Relaxed structures: BaTa4O6

In BaTa4O6, every O atom was replaced by C or S. Each began in the structure of BaTa4O6, and the atoms and the lattice relaxed within its symmetry.

BaTa4O6 (P4/mmm), relaxed in PBEsol (VASP):
{"group": "P4/mmm", "cell": {"a": 4.168, "c": 8.139}, "sites": [["Ba", "1a", 0, 0, 0], ["O", "1b", 0, 0, 0.5], ["O", "1c", 0.5, 0.5, 0], ["O", "4i", 0, 0.5, 0.2402], ["Ta", "2e", 0, 0.5, 0.5], ["Ta", "2h", 0.5, 0.5, 0.2543]]}

BaTa4O6 (P4/mmm), relaxed in vdW-DF3-opt2 (Quantum ESPRESSO):
{"group": "P4/mmm", "cell": {"a": 4.188, "c": 8.181}, "sites": [["Ba", "1a", 0, 0, 0], ["O", "1b", 0, 0, 0.5], ["O", "1c", 0.5, 0.5, 0], ["O", "4i", 0, 0.5, 0.2405], ["Ta", "2e", 0, 0.5, 0.5], ["Ta", "2h", 0.5, 0.5, 0.255]]}

BaTa4O6 (P4/mmm), relaxed in WC (SIESTA):
{"group": "P4/mmm", "cell": {"a": 4.172, "c": 8.144}, "sites": [["Ba", "1a", 0, 0, 0], ["O", "1b", 0, 0, 0.5], ["O", "1c", 0.5, 0.5, 0], ["O", "4i", 0, 0.5, 0.2405], ["Ta", "2e", 0, 0.5, 0.5], ["Ta", "2h", 0.5, 0.5, 0.2548]]}

BaTa4C6 (P4/mmm), relaxed in PBEsol (VASP):
{"group": "P4/mmm", "cell": {"a": 4.254, "c": 9.0}, "sites": [["Ba", "1a", 0, 0, 0], ["C", "1b", 0, 0, 0.5], ["C", "1c", 0.5, 0.5, 0], ["C", "4i", 0, 0.5, 0.2632], ["Ta", "2e", 0, 0.5, 0.5], ["Ta", "2h", 0.5, 0.5, 0.2245]]}

BaTa4C6 (P4/mmm), relaxed in vdW-DF3-opt2 (Quantum ESPRESSO):
{"group": "P4/mmm", "cell": {"a": 4.272, "c": 9.05}, "sites": [["Ba", "1a", 0, 0, 0], ["C", "1b", 0, 0, 0.5], ["C", "1c", 0.5, 0.5, 0], ["C", "4i", 0, 0.5, 0.2635], ["Ta", "2e", 0, 0.5, 0.5], ["Ta", "2h", 0.5, 0.5, 0.2239]]}

BaTa4C6 (P4/mmm), relaxed in WC (SIESTA):
{"group": "P4/mmm", "cell": {"a": 4.261, "c": 9.026}, "sites": [["Ba", "1a", 0, 0, 0], ["C", "1b", 0, 0, 0.5], ["C", "1c", 0.5, 0.5, 0], ["C", "4i", 0, 0.5, 0.2633], ["Ta", "2e", 0, 0.5, 0.5], ["Ta", "2h", 0.5, 0.5, 0.2244]]}

BaTa4S6 (P4/mmm), unstable to distortion according to a learned potential, relaxed in PBEsol (VASP):
{"group": "P4/mmm", "cell": {"a": 4.786, "c": 9.227}, "sites": [["Ba", "1a", 0, 0, 0], ["S", "1b", 0, 0, 0.5], ["S", "1c", 0.5, 0.5, 0], ["S", "4i", 0, 0.5, 0.2378], ["Ta", "2e", 0, 0.5, 0.5], ["Ta", "2h", 0.5, 0.5, 0.2862]]}

BaTa4S6 (P4/mmm), unstable to distortion according to a learned potential, relaxed in vdW-DF3-opt2 (Quantum ESPRESSO):
{"group": "P4/mmm", "cell": {"a": 4.813, "c": 9.307}, "sites": [["Ba", "1a", 0, 0, 0], ["S", "1b", 0, 0, 0.5], ["S", "1c", 0.5, 0.5, 0], ["S", "4i", 0, 0.5, 0.2387], ["Ta", "2e", 0, 0.5, 0.5], ["Ta", "2h", 0.5, 0.5, 0.2885]]}

BaTa4S6 (P4/mmm), unstable to distortion according to a learned potential, relaxed in WC (SIESTA):
{"group": "P4/mmm", "cell": {"a": 4.797, "c": 9.25}, "sites": [["Ba", "1a", 0, 0, 0], ["S", "1b", 0, 0, 0.5], ["S", "1c", 0.5, 0.5, 0], ["S", "4i", 0, 0.5, 0.2382], ["Ta", "2e", 0, 0.5, 0.5], ["Ta", "2h", 0.5, 0.5, 0.288]]}

BaTa4C6 (P4/mmm), held on the lattice of BaTa4O6, relaxed in r2SCAN (VASP):
{"group": "P4/mmm", "cell": {"a": 4.187, "c": 8.192}, "sites": [["Ba", "1a", 0, 0, 0], ["C", "1b", 0, 0, 0.5], ["C", "1c", 0.5, 0.5, 0], ["C", "4i", 0, 0.5, 0.2491], ["Ta", "2e", 0, 0.5, 0.5], ["Ta", "2h", 0.5, 0.5, 0.2322]]}

BaTa4C6 (P4/mmm), held on the lattice of BaTa4O6, relaxed in PBEsol (VASP):
{"group": "P4/mmm", "cell": {"a": 4.168, "c": 8.139}, "sites": [["Ba", "1a", 0, 0, 0], ["C", "1b", 0, 0, 0.5], ["C", "1c", 0.5, 0.5, 0], ["C", "4i", 0, 0.5, 0.2467], ["Ta", "2e", 0, 0.5, 0.5], ["Ta", "2h", 0.5, 0.5, 0.2344]]}

BaTa4C6 (P4/mmm), held on the lattice of BaTa4O6, relaxed in vdW-DF3-opt2 (Quantum ESPRESSO):
{"group": "P4/mmm", "cell": {"a": 4.188, "c": 8.181}, "sites": [["Ba", "1a", 0, 0, 0], ["C", "1b", 0, 0, 0.5], ["C", "1c", 0.5, 0.5, 0], ["C", "4i", 0, 0.5, 0.2475], ["Ta", "2e", 0, 0.5, 0.5], ["Ta", "2h", 0.5, 0.5, 0.2339]]}

BaTa4C6 (P4/mmm), held on the lattice of BaTa4O6, relaxed in WC (SIESTA):
{"group": "P4/mmm", "cell": {"a": 4.172, "c": 8.145}, "sites": [["Ba", "1a", 0, 0, 0], ["C", "1b", 0, 0, 0.5], ["C", "1c", 0.5, 0.5, 0], ["C", "4i", 0, 0.5, 0.2465], ["Ta", "2e", 0, 0.5, 0.5], ["Ta", "2h", 0.5, 0.5, 0.2348]]}
